La2FeNiO6 (R-3)

La2FeNiO6 was modelled from LaCoO3 (C2/c) by replacing 50% of the Co by Fe in an ordered pattern, then replacing Co by Ni.

How was it computed?
Structure relaxed by r2SCAN in the program VASP. Relaxed separately: PBEsol (VASP) and the machine-learned potential SevenNet-l3i5.

Computing times, on virtual CPUs of a shared Intel Xeon server
Method | k-points | One run
r2SCAN (VASP) | 8×8×8 | 6.1 min on 16 CPUs
PBEsol (VASP) | 8×8×8 | 2.6 min on 8 CPUs
SCAN (VASP) | 8×8×8 | 9 min on 12 CPUs
HSE06 (VASP) | 4×4×4 | 44 min on 16 CPUs
SevenNet-l3i5 | n/a | under 1 s on 1 CPU
One run is the wall time to compute the 10-atom cell from scratch, at fixed geometry with those k-points, plus any analysis of its bands, orbitals and charges, which differs between methods.

r2SCAN often misses the gap of magnetic compounds like this one. Optical values are for the mean permittivity over polarisations, from direct transitions, broadened by 0.1 eV or more, and lack excitons, local fields and phonons. They have a k-mesh of their own (12×12×12), which can leave them a few per cent off. Where d or f shells are partly filled, semilocal DFT can put their empty levels several eV too low, or make an insulator a metal, and the spectrum is then far off. In tests on known crystals, the index and extinction at 193 nm were typically 0.1 off, and at times 0.6. The spins were started parallel, and another order may lie lower. A review of the runs doubts the refractive index at 589 nm, reflectance at 589 nm, extinction coefficient at 193 nm, band gap, formation energy, spin moment per atom and volume per atom from r2SCAN (VASP), SCAN (VASP) and HSE06 (VASP), as the run may have ended in a false, metastable or unconverged electronic or spin state.

Where are the atoms?
{"space_group": "R-3 (No. 148, hexagonal axes)", "abc_angstrom": [5.484, 5.484, 13.153], "angles": [90, 90, 120], "sites": [["O", "18f", 0.2301, 0.3446, 0.0846], ["Fe", "3b", 0, 0, 0.5], ["Ni", "3a", 0, 0, 0], ["La", "6c", 0, 0, 0.2499]]}

What does the calculation predict?
Property | Method and value
Formation energy (eV/atom) | r2SCAN gives −2.648, PBEsol gives −2.417
Spin moment per atom (μB) | r2SCAN gives 0.40, PBEsol gives 0.40
Volume per atom (Å³) | r2SCAN gives 11.42, PBEsol gives 11.16, SevenNet-l3i5 gives 12.13
Reflectance at 589 nm (%) | r2SCAN gives 34.0, PBEsol gives 25.2
Refractive index at 589 nm | r2SCAN gives 2.55, PBEsol gives 1.72
Extinction coefficient at 193 nm | r2SCAN gives 1.12, PBEsol gives 1.25

It has no band gap in r2SCAN, and the states at the Fermi level are mainly Fe d. PBEsol+DMFT in the program w2dynamics has no result, as its moments came out too far above those with which the cell was relaxed.

What is known of its stability?
At 0 K, SevenNet-l3i5 finds a vibration that is very soft or unstable.